Relaxed structures: WMoS2Se2

One point defect at a time was put into WMoS2Se2: Se vacancy (site 2 of 4); Se vacancy (site 4 of 4); W vacancy (next to 6 Se). The perfect cell has 36 atoms. Its lattice was held, and the atoms relaxed.

WMoS2Se2 (P3m1), relaxed in PBE+D3(BJ) (GPAW):
{"group": "P3m1", "cell": {"a": 3.212, "c": 24.826}, "sites": [["Mo", "1a", 0, 0, 0.1229], ["Mo", "1a", 0, 0, 0.632], ["S", "1a", 0, 0, 0.8104], ["S", "1b", "1/3", "2/3", 0.0607], ["S", "1b", "1/3", "2/3", 0.1852], ["S", "1b", "1/3", "2/3", 0.6937], ["Se", "1a", 0, 0, 0.3037], ["Se", "1a", 0, 0, 0.4415], ["Se", "1a", 0, 0, 0.9418], ["Se", "1b", "1/3", "2/3", 0.5632], ["W", "1b", "1/3", "2/3", 0.3726], ["W", "1b", "1/3", "2/3", 0.8725]]}

A neutral Se vacancy (site 2 of 4) in WMoS2Se2 (P3m1), 36-atom cell, relaxed in PBE+D3(BJ) (GPAW):
{"group": "P31m", "cell": {"a": 5.564, "c": 24.826}, "sites": [["Mo", "1a", 0, 0, 0.3682], ["Mo", "1a", 0, 0, 0.8772], ["Mo", "2b", "1/3", "2/3", 0.3685], ["Mo", "2b", "1/3", "2/3", 0.8773], ["S", "1a", 0, 0, 0.1899], ["S", "2b", "1/3", "2/3", 0.1899], ["S", "3c", 0, 0.3333, 0.9395], ["S", "3c", 0, 0.3335, 0.815], ["S", "3c", 0, 0.3337, 0.3067], ["Se", "1a", 0, 0, 0.0585], ["Se", "1a", 0, 0, 0.6976], ["Se", "2b", "1/3", "2/3", 0.0585], ["Se", "2b", "1/3", "2/3", 0.5581], ["Se", "2b", "1/3", "2/3", 0.6936], ["Se", "3c", 0, 0.3323, 0.4372], ["W", "3c", 0, 0.3178, 0.6264], ["W", "3c", 0, 0.3333, 0.1278]]}

A neutral Se vacancy (site 4 of 4) in WMoS2Se2 (P3m1), 36-atom cell, relaxed in PBE+D3(BJ) (GPAW):
{"group": "P31m", "cell": {"a": 5.564, "c": 24.826}, "sites": [["Mo", "3c", 0, 0.6667, 0.8768], ["Mo", "3c", 0, 0.6709, 0.3687], ["S", "1a", 0, 0, 0.3079], ["S", "1a", 0, 0, 0.8145], ["S", "1a", 0, 0, 0.9391], ["S", "2b", "1/3", "2/3", 0.3071], ["S", "2b", "1/3", "2/3", 0.8146], ["S", "2b", "1/3", "2/3", 0.9391], ["S", "3c", 0, 0.6668, 0.1897], ["Se", "2b", "1/3", "2/3", 0.4376], ["Se", "3c", 0, 0.6665, 0.6958], ["Se", "3c", 0, 0.6666, 0.0583], ["Se", "3c", 0, 0.6674, 0.558], ["W", "1a", 0, 0, 0.1275], ["W", "1a", 0, 0, 0.627], ["W", "2b", "1/3", "2/3", 0.1275], ["W", "2b", "1/3", "2/3", 0.6268]]}

A neutral W vacancy (next to 6 Se) in WMoS2Se2 (P3m1), 36-atom cell, spin-polarized, relaxed in PBE+D3(BJ) (GPAW):
{"group": "P31m", "cell": {"a": 5.564, "c": 24.826}, "sites": [["Mo", "3c", 0, 0.6661, 0.3678], ["Mo", "3c", 0, 0.6661, 0.8771], ["S", "1a", 0, 0, 0.3064], ["S", "1a", 0, 0, 0.815], ["S", "1a", 0, 0, 0.9392], ["S", "2b", "1/3", "2/3", 0.3062], ["S", "2b", "1/3", "2/3", 0.8145], ["S", "2b", "1/3", "2/3", 0.9393], ["S", "3c", 0, 0.6667, 0.1901], ["Se", "1a", 0, 0, 0.4364], ["Se", "2b", "1/3", "2/3", 0.437], ["Se", "3c", 0, 0.6667, 0.0588], ["Se", "3c", 0, 0.684, 0.694], ["Se", "3c", 0, 0.6841, 0.56], ["W", "1a", 0, 0, 0.1281], ["W", "2b", "1/3", "2/3", 0.1281], ["W", "2b", "1/3", "2/3", 0.6269]]}
